Computed properties of In3SiSn4 (Cmmm)

In3SiSn4 was built from In3GaSn4 (Cmmm) by replacing Ga by Si.

How was it computed?
r2SCAN: meta-GGA DFT (VASP), gave the structure
PBEsol: plane-wave DFT (VASP), relaxed for itself

Computing times, on virtual CPUs of a shared Intel Xeon server
Method | k-points | One run
r2SCAN (VASP) | 12×12×2 | not given
r2SCAN (GPAW) | 12×12×2 | 3.3 min on 8 CPUs
PBEsol (VASP) | 12×12×2 | not given
r2SCAN-L (VASP) | 12×12×2 | not given
MS2 (VASP) | 12×12×2 | not given
One run is the wall time to compute the 8-atom cell from scratch, at fixed geometry with those k-points, plus any analysis of its bands, orbitals and charges, which differs between methods.

The cell's proportions changed by 29% as it relaxed. The density of states is a broadened average over interpolated bands, and can be 20% or more from the value at the Fermi level itself. A review of the runs doubts the density of states, as the k-mesh, or the interpolation on it, may be too coarse.

What does the calculation predict?
Property | Method and value
Formation energy (eV/atom) | r2SCAN gives 0.239, PBEsol gives 0.079
Volume per atom (Å³) | r2SCAN gives 25.74, PBEsol gives 24.89
Density of states at E_F (states/eV per atom) | r2SCAN gives 0.42, PBEsol gives 0.44

It has no band gap in r2SCAN.

What is known of its stability?
The machine-learned potential PET-OMAD-S relaxes the crystal into a higher symmetry, or very nearly so. In r2SCAN it is unstable against its elements.

Where are the atoms?
data_In3SiSn4
_symmetry_space_group_name_H-M 'Cmmm'
_symmetry_Int_Tables_number 65
_cell_length_a 4.798
_cell_length_b 4.908
_cell_length_c 17.493
_cell_angle_alpha 90
_cell_angle_beta 90
_cell_angle_gamma 90
loop_
_atom_site_label
_atom_site_fract_x
_atom_site_fract_y
_atom_site_fract_z
Si1 0 0 0.5
In1 0 0 0
In2 0 0 0.2646
Sn1 0 0.5 0.1337
Sn2 0 0.5 0.404